Relaxed structures: VIr

In VIr, every V atom was replaced by Cr or Hf. Each began in the structure of VIr, and the atoms and the lattice relaxed within its symmetry.

VIr (P4/mmm), relaxed in r2SCAN (VASP):
{"group": "P4/mmm", "cell": {"a": 2.745, "c": 3.637}, "sites": [["Ir", "1d", 0.5, 0.5, 0.5], ["V", "1a", 0, 0, 0]]}

VIr (P4/mmm), relaxed in GAM (VASP):
{"group": "P4/mmm", "cell": {"a": 2.752, "c": 3.642}, "sites": [["Ir", "1d", 0.5, 0.5, 0.5], ["V", "1a", 0, 0, 0]]}

VIr (P4/mmm), relaxed in LDA (GPAW):
{"group": "P4/mmm", "cell": {"a": 2.695, "c": 3.622}, "sites": [["Ir", "1d", 0.5, 0.5, 0.5], ["V", "1a", 0, 0, 0]]}

VIr (P4/mmm), relaxed in MS2 (GPAW):
{"group": "P4/mmm", "cell": {"a": 2.722, "c": 3.653}, "sites": [["Ir", "1d", 0.5, 0.5, 0.5], ["V", "1a", 0, 0, 0]]}

VIr (P4/mmm), relaxed in BLYP (SIESTA):
{"group": "P4/mmm", "cell": {"a": 2.799, "c": 3.689}, "sites": [["Ir", "1d", 0.5, 0.5, 0.5], ["V", "1a", 0, 0, 0]]}

CrIr (P4/mmm), relaxed in GAM (VASP) (doubtful: a missing or small moment may come from starting with too little spin, or none):
{"group": "P4/mmm", "cell": {"a": 2.662, "c": 3.657}, "sites": [["Cr", "1a", 0, 0, 0], ["Ir", "1d", 0.5, 0.5, 0.5]]}

CrIr (P4/mmm), relaxed in MS2 (GPAW):
{"group": "P4/mmm", "cell": {"a": 2.635, "c": 3.667}, "sites": [["Cr", "1a", 0, 0, 0], ["Ir", "1d", 0.5, 0.5, 0.5]]}

HfIr (P4/mmm), unstable to distortion according to a learned potential, relaxed in r2SCAN (VASP):
{"group": "P4/mmm", "cell": {"a": 3.08, "c": 3.625}, "sites": [["Hf", "1a", 0, 0, 0], ["Ir", "1d", 0.5, 0.5, 0.5]]}

HfIr (P4/mmm), unstable to distortion according to a learned potential, relaxed in PBEsol (VASP):
{"group": "P4/mmm", "cell": {"a": 3.061, "c": 3.604}, "sites": [["Hf", "1a", 0, 0, 0], ["Ir", "1d", 0.5, 0.5, 0.5]]}

HfIr (P4/mmm), unstable to distortion according to a learned potential, relaxed in GAM (VASP):
{"group": "P4/mmm", "cell": {"a": 3.113, "c": 3.604}, "sites": [["Hf", "1a", 0, 0, 0], ["Ir", "1d", 0.5, 0.5, 0.5]]}

HfIr (P4/mmm), unstable to distortion according to a learned potential, relaxed in LDA (GPAW):
{"group": "P4/mmm", "cell": {"a": 3.037, "c": 3.588}, "sites": [["Hf", "1a", 0, 0, 0], ["Ir", "1d", 0.5, 0.5, 0.5]]}

HfIr (P4/mmm), unstable to distortion according to a learned potential, relaxed in MS2 (GPAW):
{"group": "P4/mmm", "cell": {"a": 3.056, "c": 3.618}, "sites": [["Hf", "1a", 0, 0, 0], ["Ir", "1d", 0.5, 0.5, 0.5]]}

HfIr (P4/mmm), unstable to distortion according to a learned potential, relaxed in BLYP (SIESTA):
{"group": "P4/mmm", "cell": {"a": 3.182, "c": 3.604}, "sites": [["Hf", "1a", 0, 0, 0], ["Ir", "1d", 0.5, 0.5, 0.5]]}

CrIr (P4/mmm), held on the lattice of VIr, spin-polarized, relaxed in r2SCAN (VASP):
{"group": "P4/mmm", "cell": {"a": 2.745, "c": 3.637}, "sites": [["Cr", "1a", 0, 0, 0], ["Ir", "1d", 0.5, 0.5, 0.5]]}

CrIr (P4/mmm), held on the lattice of VIr, spin-polarized, relaxed in PBEsol (VASP):
{"group": "P4/mmm", "cell": {"a": 2.723, "c": 3.633}, "sites": [["Cr", "1a", 0, 0, 0], ["Ir", "1d", 0.5, 0.5, 0.5]]}

CrIr (P4/mmm), held on the lattice of VIr, spin-polarized, relaxed in GAM (VASP):
{"group": "P4/mmm", "cell": {"a": 2.751, "c": 3.642}, "sites": [["Cr", "1a", 0, 0, 0], ["Ir", "1d", 0.5, 0.5, 0.5]]}

CrIr (P4/mmm), held on the lattice of VIr, spin-polarized, relaxed in MS2 (GPAW):
{"group": "P4/mmm", "cell": {"a": 2.722, "c": 3.653}, "sites": [["Cr", "1a", 0, 0, 0], ["Ir", "1d", 0.5, 0.5, 0.5]]}
